Relaxed structures: Ga3AlSb4

A uniaxial stress strained Ga3AlSb4 along [010]. Positive strain is tensile. Indices refer to the conventional cell of the ordered crystal (Pmm2). On the cubic axes of the simpler crystal in which Al and Ga aren't told apart, [010] is of the type <110>. The atoms and the rest of the lattice relaxed, so that the only stress is the imposed one.

Ga3AlSb4 (Pmm2), -0.75% uniaxial strain along [010], relaxed in PBEsol (VASP):
{"group": "Pmm2", "cell": {"a": 4.341, "b": 8.613, "c": 6.128}, "sites": [["Al", "1d", 0.5, 0.5, 0.5013], ["Ga", "1c", 0.5, 0, 0.5], ["Ga", "2g", 0, 0.2485, 0.0006], ["Sb", "1a", 0, 0, 0.7478], ["Sb", "1b", 0, 0.5, 0.7528], ["Sb", "2h", 0.5, 0.2487, 0.2485]]}

Ga3AlSb4 (Pmm2), +0.75% uniaxial strain along [010], relaxed in PBEsol (VASP):
{"group": "Pmm2", "cell": {"a": 4.338, "b": 8.743, "c": 6.086}, "sites": [["Al", "1d", 0.5, 0.5, 0.4999], ["Ga", "1c", 0.5, 0, 0.499], ["Ga", "2g", 0, 0.2486, 0.9994], ["Sb", "1a", 0, 0, 0.749], ["Sb", "1b", 0, 0.5, 0.7537], ["Sb", "2h", 0.5, 0.2485, 0.2497]]}

Ga3AlSb4 (Pmm2), +1.5% uniaxial strain along [010], relaxed in PBEsol (VASP):
{"group": "Pmm2", "cell": {"a": 4.337, "b": 8.808, "c": 6.064}, "sites": [["Al", "1d", 0.5, 0.5, 0.4993], ["Ga", "1c", 0.5, 0, 0.4985], ["Ga", "2g", 0, 0.2487, 0.9989], ["Sb", "1a", 0, 0, 0.7496], ["Sb", "1b", 0, 0.5, 0.7542], ["Sb", "2h", 0.5, 0.2485, 0.2503]]}

Ga3AlSb4 (Pmm2), +1.5% uniaxial strain along [010], other dimensions held, relaxed in PBEsol (VASP):
{"group": "Pmm2", "cell": {"a": 4.339, "b": 8.808, "c": 6.106}, "sites": [["Al", "1d", 0.5, 0.5, 0.4993], ["Ga", "1c", 0.5, 0, 0.4985], ["Ga", "2g", 0, 0.2487, 0.999], ["Sb", "1a", 0, 0, 0.7496], ["Sb", "1b", 0, 0.5, 0.7541], ["Sb", "2h", 0.5, 0.2485, 0.2503]]}
